Relaxed structures: CuZnSSe

Biaxial strain was applied to CuZnSSe in the (10-10) plane. Positive strain is tensile. Indices refer to the conventional cell of the ordered crystal (P3m1). The atoms and the rest of the lattice relaxed, so that the only stress is the imposed one.

CuZnSSe (P3m1), -2% biaxial strain in the (10-10) plane, relaxed in PBE (GPAW):
{"group": "Cm", "cell": {"a": 6.752, "b": 3.736, "c": 6.404, "beta": 90.07}, "sites": [["Cu", "2a", 0.3332, 0, 0.9852], ["S", "2a", 0.3389, 0, 0.6294], ["Se", "2a", 0.1613, 0.5, 0.1253], ["Zn", "2a", 0.1666, 0.5, 0.5102]]}

CuZnSSe (P3m1), -1% biaxial strain in the (10-10) plane, relaxed in PBE (GPAW):
{"group": "Cm", "cell": {"a": 6.677, "b": 3.775, "c": 6.47, "beta": 90.03}, "sites": [["Cu", "2a", 0.3333, 0, 0.984], ["S", "2a", 0.3361, 0, 0.6302], ["Se", "2a", 0.164, 0.5, 0.1263], ["Zn", "2a", 0.1666, 0.5, 0.5095]]}

CuZnSSe (P3m1), +1% biaxial strain in the (10-10) plane, relaxed in PBE (GPAW):
{"group": "Cm", "cell": {"a": 6.533, "b": 3.851, "c": 6.6, "beta": 90.02}, "sites": [["Cu", "2a", 0.1668, 0.5, 0.9818], ["S", "2a", 0.1693, 0.5, 0.6318], ["Se", "2a", 0.3308, 0, 0.1279], ["Zn", "2a", 0.3332, 0, 0.5085]]}

CuZnSSe (P3m1), +2% biaxial strain in the (10-10) plane, relaxed in PBE (GPAW):
{"group": "Cm", "cell": {"a": 6.465, "b": 3.889, "c": 6.666, "beta": 90.02}, "sites": [["Cu", "2a", 0.1669, 0.5, 0.9808], ["S", "2a", 0.1718, 0.5, 0.6325], ["Se", "2a", 0.3283, 0, 0.1286], ["Zn", "2a", 0.3329, 0, 0.5081]]}

CuZnSSe (P3m1), +2% biaxial strain in the (10-10) plane, other dimensions held, relaxed in PBE (GPAW):
{"group": "Cm", "cell": {"a": 6.604, "b": 3.889, "c": 6.666, "beta": 90.0}, "sites": [["Cu", "2a", 0.1667, 0.5, 0.0178], ["S", "2a", 0.169, 0.5, 0.3686], ["Se", "2a", 0.331, 0, 0.8729], ["Zn", "2a", 0.3332, 0, 0.4907]]}
